Relaxed structures: CuZnS2

Films of CuZnS2 with (010) faces were cut to different thicknesses. Each has the bulk's composition, and bare surfaces. Indices refer to the conventional cell of the ordered crystal (Pmc21). On the hexagonal axes of the simpler crystal in which Cu and Zn aren't told apart, (010) is of the type {10-10}. The in-plane lattice was held at the bulk's, and all atoms relaxed.

The (010) surface of CuZnS2 (Pmc21), 6.5 Å film, relaxed in PBE (VASP):
8
Lattice="6.268 0 0 0 3.7273 0 0 0 17.3186" pbc="T T F"
S 0.784 0 6.315
Zn 2.888 0 7.061
Cu 0.106 1.864 7.397
S 4.056 1.864 7.68
S 0.922 1.864 9.638
Cu 3.24 1.864 9.922
Zn 6.022 0 10.257
S 3.918 0 11.004

The (010) surface of CuZnS2 (Pmc21), 13.0 Å film, relaxed in PBE (VASP):
16
Lattice="6.268 0 0 0 3.7273 0 0 0 23.8232" pbc="T T F"
S 0.72 0 6.392
Zn 2.842 0 7.067
Cu 0.062 1.864 7.463
S 4.025 1.864 7.615
S 0.874 1.864 9.636
Cu 3.171 1.864 9.775
Zn 0.031 0 10.773
S 3.944 0 10.837
S 0.81 0 12.986
Zn 3.165 0 13.05
Cu 0.037 1.864 14.048
S 4.008 1.864 14.187
S 0.891 1.864 16.209
Cu 3.196 1.864 16.36
Zn 5.976 0 16.756
S 3.854 0 17.432

The (010) surface of CuZnS2 (Pmc21), 19.5 Å film, relaxed in PBE (VASP):
24
Lattice="6.268 0 0 0 3.7273 0 0 0 30.3279" pbc="T T F"
S 0.694 0 6.397
Zn 2.82 0 7.058
Cu 0.041 1.864 7.475
S 4.004 1.864 7.593
S 0.859 1.864 9.645
Cu 3.153 1.864 9.756
Zn 0.017 0 10.787
S 3.932 0 10.811
S 0.802 0 13.006
Zn 3.157 0 13.024
Cu 0.017 1.864 14.063
S 4.009 1.864 14.146
S 0.875 1.864 16.182
Cu 3.152 1.864 16.265
Zn 0.023 0 17.304
S 3.936 0 17.322
S 0.798 0 19.516
Zn 3.151 0 19.541
Cu 0.019 1.864 20.572
S 3.993 1.864 20.682
S 0.87 1.864 22.735
Cu 3.175 1.864 22.853
Zn 5.954 0 23.27
S 3.828 0 23.931
